Hf2SiGe3N8 (Cm)

This crystal was derived from HfGe2N4 (R3m; itself made from Ge3N4 by substitution) by replacing 25% of the Ge by Si in an ordered pattern.

PBEsol: plane-wave DFT (VASP), gave the structure
PBE0@PBE: hybrid DFT (GPAW), at the PBEsol geometry
SevenNet-l3i5: machine-learned potential, relaxed for itself

Computing times, on virtual CPUs of a shared server
Method | k-points | One run
PBEsol (VASP) | 5×5×5 | not given
PBE0@PBE (GPAW) | 3×3×3 | 5 min on 4 CPUs
SevenNet-l3i5 | n/a | 1.5 s on 1 CPU
One run is the wall time to compute the 14-atom cell from scratch, at fixed geometry with those k-points, plus any analysis of its bands, orbitals and charges, which differs between methods.

The crystal is monoclinic (Cm). Its primitive cell in extended XYZ format, in Å:
14
Lattice="2.9567 1.707 4.9614 -2.9814 1.7127 4.9744 -0.0074 -3.4383 4.9744" pbc="T T T"
N 0.064 -1.843 4.515
N 1.491 -0.938 6.737
N -0.066 -0.038 9.52
N -1.553 -0.897 6.747
N 0.053 0.03 1.621
N 1.575 0.909 4.492
N -0.067 1.76 6.737
N -1.564 0.976 4.515
Si -1.548 -0.894 10.543
Ge 1.488 -0.877 10.552
Ge -0.016 1.727 10.552
Ge -0.028 -0.016 7.357
Hf -0.038 -0.022 13.034
Hf -0.006 -0.004 3.719

Si has 6 N at 1.89 to 2.04 Å.

Band gap (eV): PBEsol gives 1.24, PBE0@PBE gives 3.05
Formation energy (eV/atom): PBEsol gives −0.691, SevenNet-l3i5 gives −0.566
Volume per atom (Å³): PBEsol gives 10.85, SevenNet-l3i5 gives 11.18
Bulk modulus (GPa): SevenNet-l3i5 gives 202
Harmonic-mean electron mass (m_e): PBEsol gives 0.193

In PBEsol the gap is nearly direct; the valence edge is mainly N p; the conduction edge is mainly Ge s and N s. In GPAW, PBEsol gives a formation energy of −0.625 eV/atom.

At 0 K, SevenNet-l3i5 finds no imaginary vibration at the zone centre.